Trigonal In2Ga3BSb6 from first principles

This crystal was built from In2Ga3AlSb6 (P3m1; itself made from GaSb by substitution) by replacing Al by B.

LDA: plane-wave DFT (VASP), gave the structure
PET-MAD-S 1.6: machine-learned potential, relaxed for itself

Computing times, on virtual CPUs of a shared server
Method | k-points | One run
LDA (VASP) | 9×9×2 | 3.7 min on 2 CPUs
r2SCAN+D3(BJ) (VASP) | 9×9×2 | 21 min on 6 CPUs
HSE06 (VASP) | 5×5×1 | 6.2 min on 12 CPUs
PET-MAD-S 1.6 | n/a | under 1 s on 1 CPU
One run is the wall time to compute the 12-atom cell from scratch, at fixed geometry with those k-points, plus any analysis of its bands, orbitals and charges, which differs between methods.

The crystal is trigonal (P3m1). Its primitive cell in POSCAR format:
In2Ga3BSb6
1.0
4.2765 0 0
-2.1383 -3.7036 0
0 0 -21.1969
B Ga In Sb
1 3 2 6
Direct
0 0 0.5057
0 0 0.0029
0.3333 0.6667 0.6538
0.3333 0.6667 0.1681
0.6667 0.3333 0.8302
0.6667 0.3333 0.3449
0.6667 0.3333 0.9612
0.3333 0.6667 0.7768
0 0 0.6125
0.6667 0.3333 0.4761
0.3333 0.6667 0.2911
0 0 0.1266

In has 4 Sb at 2.72 to 2.78 Å; Ga has 4 Sb at 2.61 to 2.62 Å; B has 4 Sb at 2.26 to 2.55 Å.

At 0 K, PET-MAD-S 1.6 finds no imaginary vibration in a supercell of 48 atoms. In LDA it is unstable against its elements.

Formation energy (eV/atom): LDA gives 0.100, PET-MAD-S 1.6 gives −0.019
Volume per atom (Å³): LDA gives 27.98, PET-MAD-S 1.6 gives 29.01
Bulk modulus (GPa): PET-MAD-S 1.6 gives 49

It has no band gap in LDA.